Relaxed structures: PtCdAl4

Films of PtCdAl4 with (11-20) faces were cut to different thicknesses. Each has the bulk's composition, and bare surfaces. Indices refer to the conventional cell of the ordered crystal (R-3m). On the cubic axes of the simpler crystal in which Cd and Pt aren't told apart, (11-20) is of the type {110}. The in-plane lattice was held at the bulk's, and all atoms relaxed.

The (11-20) surface of PtCdAl4 (R-3m), 4.3 Å film, relaxed in PBEsol (VASP):
12
Lattice="7.5202 0.0023 0 -2.4138 6.9702 0 0 0 15.1302" pbc="T T F"
Cd -1.207 3.485 5.971
Al 3.843 2.428 6.485
Al 1.263 4.544 6.485
Al 6.213 0.746 6.739
Al -1.107 6.226 6.739
Pt 3.76 0.001 6.879
Pt 2.553 3.486 8.252
Al 0.1 2.741 8.391
Al 5.006 4.232 8.391
Al 2.47 1.059 8.645
Al 2.636 5.913 8.645
Cd 0 0 9.159

The (11-20) surface of PtCdAl4 (R-3m), 6.4 Å film, relaxed in PBEsol (VASP):
18
Lattice="7.5202 0.0023 0 -2.4138 6.9702 0 0 0 17.2604" pbc="T T F"
Cd -1.207 3.485 6.219
Al 6.153 0.671 6.364
Al -1.047 6.302 6.364
Pt 3.76 0.001 6.613
Al 3.682 2.506 6.583
Al 1.425 4.466 6.583
Cd 0 0 8.63
Al 2.598 0.88 8.63
Al 0.088 2.728 8.63
Pt 2.553 3.486 8.63
Al 5.018 4.244 8.63
Al 2.508 6.092 8.63
Pt 3.76 0.001 10.647
Al 3.682 2.506 10.677
Al 1.425 4.466 10.677
Al 6.153 0.671 10.896
Al -1.047 6.302 10.896
Cd -1.207 3.485 11.041

The (11-20) surface of PtCdAl4 (R-3m), 8.5 Å film, relaxed in PBEsol (VASP):
24
Lattice="7.5202 0.0023 0 -2.4138 6.9702 0 0 0 19.3906" pbc="T T F"
Cd -1.207 3.485 6.131
Al 3.833 2.421 6.618
Al 1.273 4.551 6.618
Pt 3.76 0.001 6.723
Al 6.229 0.431 6.703
Al -1.123 6.542 6.703
Al 0.434 2.207 7.945
Al 4.672 4.766 7.945
Pt 2.553 3.486 8.489
Al 2.665 0.871 8.778
Al 2.442 6.101 8.778
Cd 0 0 9.601
Cd -1.207 3.485 9.79
Al 3.649 2.616 10.612
Al 1.458 4.356 10.612
Pt 3.76 0.001 10.902
Al 5.879 1.281 11.445
Al -0.773 5.692 11.445
Al 0.084 3.057 12.687
Pt 2.553 3.486 12.668
Al 5.022 3.916 12.687
Al 2.48 1.066 12.773
Al 2.626 5.907 12.773
Cd 0 0 13.259
